Relaxed structures: In5PSb4

Shear strain was applied to In5PSb4 between [0001] and [1-100]. The strain is the decrease of the right angle between them, in hundredths of a radian. Indices refer to the conventional cell of the ordered crystal (R3m). On the cubic axes of the simpler crystal in which P and Sb aren't told apart, [0001] is of the type <111> and [1-100] is of the type <211>. Only the atoms relaxed in the strained cells.

In5PSb4 (R3m), +2.25% shear strain between [0001] and [1-100], relaxed in PBE (Quantum ESPRESSO):
{"group": "Cm", "cell": {"a": 7.97, "b": 4.601, "c": 18.921, "beta": 96.78}, "sites": [["In", "2a", 0.0953, 0.5, 0.7872], ["In", "2a", 0.2058, 0, 0.6127], ["In", "2a", 0.3035, 0.5, 0.406], ["In", "2a", 0.4009, 0, 0.1998], ["In", "2a", 0.4985, 0.5, 0.9934], ["P", "2a", 0.0505, 0.5, 0.6493], ["Sb", "2a", 0.1527, 0, 0.4593], ["Sb", "2a", 0.2502, 0.5, 0.2534], ["Sb", "2a", 0.3479, 0, 0.0474], ["Sb", "2a", 0.4448, 0.5, 0.8414]]}

In5PSb4 (R3m), +4.5% shear strain between [0001] and [1-100], relaxed in PBE (Quantum ESPRESSO):
{"group": "Cm", "cell": {"a": 7.972, "b": 4.601, "c": 18.865, "beta": 95.51}, "sites": [["In", "2a", 0.0948, 0.5, 0.7872], ["In", "2a", 0.2073, 0, 0.6127], ["In", "2a", 0.3048, 0.5, 0.406], ["In", "2a", 0.4018, 0, 0.1997], ["In", "2a", 0.4992, 0.5, 0.9934], ["P", "2a", 0.0513, 0.5, 0.6493], ["Sb", "2a", 0.1522, 0, 0.4593], ["Sb", "2a", 0.2493, 0.5, 0.2535], ["Sb", "2a", 0.3467, 0, 0.0475], ["Sb", "2a", 0.4426, 0.5, 0.8415]]}

In5PSb4 (R3m), +6.75% shear strain between [0001] and [1-100], relaxed in PBE (Quantum ESPRESSO):
{"group": "Cm", "cell": {"a": 7.974, "b": 4.601, "c": 18.811, "beta": 94.24}, "sites": [["In", "2a", 0.0942, 0.5, 0.7872], ["In", "2a", 0.2089, 0, 0.6127], ["In", "2a", 0.3065, 0.5, 0.4059], ["In", "2a", 0.4028, 0, 0.1997], ["In", "2a", 0.4996, 0.5, 0.9934], ["P", "2a", 0.0522, 0.5, 0.6492], ["Sb", "2a", 0.152, 0, 0.4594], ["Sb", "2a", 0.2484, 0.5, 0.2535], ["Sb", "2a", 0.3453, 0, 0.0475], ["Sb", "2a", 0.4401, 0.5, 0.8416]]}
